Mn8Zn (I4/mmm)

Mn8Zn was built from V8Zn (I4/mmm) by replacing V by Mn.

How was it computed?
Structure relaxed by PBEsol in the program VASP. Relaxed separately: the machine-learned potential PET-OMat-S.

Computing times, on virtual CPUs of a shared AMD EPYC server
Method | k-points | One run
PBEsol (VASP) | 11×11×11 | 3.1 min on 16 CPUs
r2SCAN (VASP) | 11×11×11 | 56 min on 16 CPUs
PET-OMat-S | n/a | under 1 s on 1 CPU
One run is the wall time to compute the 9-atom cell from scratch, at fixed geometry with those k-points, plus any analysis of its bands, orbitals and charges, which differs between methods.

The formation energy's elemental references include antiferromagnetic fcc Mn. The density of states is a broadened average over interpolated bands, and can be 20% or more from the value at the Fermi level itself. The spins were started parallel, and another order may lie lower.

Where are the atoms?
The crystal is tetragonal (I4/mmm). Its primitive cell in POSCAR format:
Mn8Zn
1.0
0 -2.7424 0
4.2164 -1.3712 4.2164
-4.2164 1.3712 4.2164
Mn Zn
8 1
Direct
0.6746 0 0.3492
0.3254 0 0.6508
0.3254 0.3492 0
0.6746 0.6508 0
0.6709 0.3291 0.6709
0.3291 0.6709 0.3291
0 0.6709 0.6709
0 0.3291 0.3291
0 0 0

What is known of its stability?
At 0 K, PET-OMat-S finds it unstable, with imaginary vibration at the zone centre (down to 34i cm⁻¹). In PBEsol it is unstable against its elements.

What does the calculation predict?
Method | Formation energy (eV/atom) | Spin moment per atom (μB) | Volume per atom (Å³) | Density of states at E_F (states/eV per atom)
PBEsol | 0.069 | 0.51 | 10.83 | 1.46
PET-OMat-S | 0.050 | n/a | 11.50 | n/a

It has no band gap in PBEsol, and the states at the Fermi level are mainly Mn d. In GPAW, PBEsol converged to another spin state.